Orthorhombic In2B4N3P3 from first principles

In2B4N3P3 was built from Al2B4N3P3 (Amm2; itself made from BN by substitution) by replacing Al by In.

We optimised the atoms and lattice with plane-wave PBE+D3(BJ) in VASP, keeping the symmetry. We then ran the hybrid HSE06@PBE (GPAW) on the result. For comparison we relaxed it with the machine-learned potential PET-OMAD-S+D3(BJ).

Computing times, on virtual CPUs of a shared server
Method | k-points | One run
PBE+D3(BJ) (VASP) | 8×8×4 | not given
r2SCAN+D3(BJ) (VASP) | 8×8×4 | not given
HSE06@PBE (GPAW) | 4×4×2 | 8.1 min on 4 CPUs
PET-OMAD-S+D3(BJ) | n/a | under 1 s on 1 CPU
One run is the wall time to compute the 12-atom cell from scratch, at fixed geometry with those k-points, plus any analysis of its bands, orbitals and charges, which differs between methods.

A machine-learned potential finds that this structure, once disturbed, distorts and gains at least 108 meV per atom. The HSE06@PBE k-mesh misses a band edge, which was reached by a step of 0.13 eV along the PBE+D3(BJ) bands. The formation energy's elemental references include orthorhombic P.

The crystal is orthorhombic (Amm2). Its primitive cell in extended XYZ format, in Å:
12
Lattice="0 3.1815 0 0 -1.5908 -8.5519 -6.6713 0 0" pbc="T T T"
B -3.336 1.591 -7.452
B 0 0 -1.025
B -3.336 1.591 -1.841
B 0 1.591 -3.756
N -3.336 0 -6.787
N 0 1.591 -8.193
N -3.336 1.591 -3.258
In -3.336 0 -4.575
In 0 0 -7.011
P 0 1.591 -1.975
P 0 0 -4.654
P -3.336 0 -0.785

At 0 K, PET-OMAD-S+D3(BJ) finds it unstable, with imaginary vibration at the zone centre (down to 389i cm⁻¹). In PBE+D3(BJ) it is unstable against its elements.

Method | Band gap (eV) | Formation energy (eV/atom) | Volume per atom (Å³)
PBE+D3(BJ) | 0.52 | 0.149 | 15.13
HSE06@PBE | 1.26 | n/a | n/a
PET-OMAD-S+D3(BJ) | n/a | 0.133 | 14.21

In PBE+D3(BJ) the gap is nearly direct; the valence edge is mainly N p and P p; the conduction edge is mainly B p.